Relaxed structures: NbAl3

A uniaxial stress strained NbAl3 along [110]. Positive strain is tensile. The atoms and the rest of the lattice relaxed, so that the only stress is the imposed one.

NbAl3 (I4/mmm), -2% uniaxial strain along [110], relaxed in PBEsol (our DFT code):
{"group": "Fmmm", "cell": {"a": 5.299, "b": 5.417, "c": 8.596}, "sites": [["Al", "4b", 0, 0, 0.5], ["Al", "8f", 0.25, 0.25, 0.25], ["Nb", "4a", 0, 0, 0]]}

NbAl3 (I4/mmm), -2% uniaxial strain along [110], relaxed in PBE (VASP):
{"group": "Fmmm", "cell": {"a": 5.34, "b": 5.46, "c": 8.668}, "sites": [["Al", "4b", 0, 0, 0.5], ["Al", "8f", 0.25, 0.25, 0.25], ["Nb", "4a", 0, 0, 0]]}

NbAl3 (I4/mmm), -1% uniaxial strain along [110], relaxed in PBEsol (our DFT code):
{"group": "Fmmm", "cell": {"a": 5.353, "b": 5.412, "c": 8.582}, "sites": [["Al", "4b", 0, 0, 0.5], ["Al", "8f", 0.25, 0.25, 0.25], ["Nb", "4a", 0, 0, 0]]}

NbAl3 (I4/mmm), -1% uniaxial strain along [110], relaxed in PBE (VASP):
{"group": "Fmmm", "cell": {"a": 5.395, "b": 5.455, "c": 8.654}, "sites": [["Al", "4b", 0, 0, 0.5], ["Al", "8f", 0.25, 0.25, 0.25], ["Nb", "4a", 0, 0, 0]]}

NbAl3 (I4/mmm), +1% uniaxial strain along [110], relaxed in PBEsol (our DFT code):
{"group": "Fmmm", "cell": {"a": 5.403, "b": 5.461, "c": 8.555}, "sites": [["Al", "4b", 0, 0, 0.5], ["Al", "8f", 0.25, 0.25, 0.25], ["Nb", "4a", 0, 0, 0]]}

NbAl3 (I4/mmm), +1% uniaxial strain along [110], relaxed in PBE (VASP):
{"group": "Fmmm", "cell": {"a": 5.444, "b": 5.504, "c": 8.627}, "sites": [["Al", "4b", 0, 0, 0.5], ["Al", "8f", 0.25, 0.25, 0.25], ["Nb", "4a", 0, 0, 0]]}

NbAl3 (I4/mmm), +2% uniaxial strain along [110], relaxed in PBEsol (our DFT code):
{"group": "Fmmm", "cell": {"a": 5.398, "b": 5.515, "c": 8.541}, "sites": [["Al", "4b", 0, 0, 0.5], ["Al", "8f", 0.25, 0.25, 0.25], ["Nb", "4a", 0, 0, 0]]}

NbAl3 (I4/mmm), +2% uniaxial strain along [110], relaxed in PBE (VASP):
{"group": "Fmmm", "cell": {"a": 5.439, "b": 5.558, "c": 8.613}, "sites": [["Al", "4b", 0, 0, 0.5], ["Al", "8f", 0.25, 0.25, 0.25], ["Nb", "4a", 0, 0, 0]]}

NbAl3 (I4/mmm), +2% uniaxial strain along [110], relaxed in r2SCAN (our DFT code):
{"group": "Fmmm", "cell": {"a": 5.414, "b": 5.531, "c": 8.55}, "sites": [["Al", "4b", 0, 0, 0.5], ["Al", "8f", 0.25, 0.25, 0.25], ["Nb", "4a", 0, 0, 0]]}

NbAl3 (I4/mmm), +2% uniaxial strain along [110], other dimensions held, relaxed in PBEsol (our DFT code):
{"group": "Fmmm", "cell": {"a": 5.407, "b": 5.515, "c": 8.569}, "sites": [["Al", "4b", 0, 0, 0.5], ["Al", "8f", 0.25, 0.25, 0.25], ["Nb", "4a", 0, 0, 0]]}

NbAl3 (I4/mmm), +2% uniaxial strain along [110], other dimensions held, relaxed in PBE (VASP):
{"group": "Fmmm", "cell": {"a": 5.449, "b": 5.558, "c": 8.641}, "sites": [["Al", "4b", 0, 0, 0.5], ["Al", "8f", 0.25, 0.25, 0.25], ["Nb", "4a", 0, 0, 0]]}
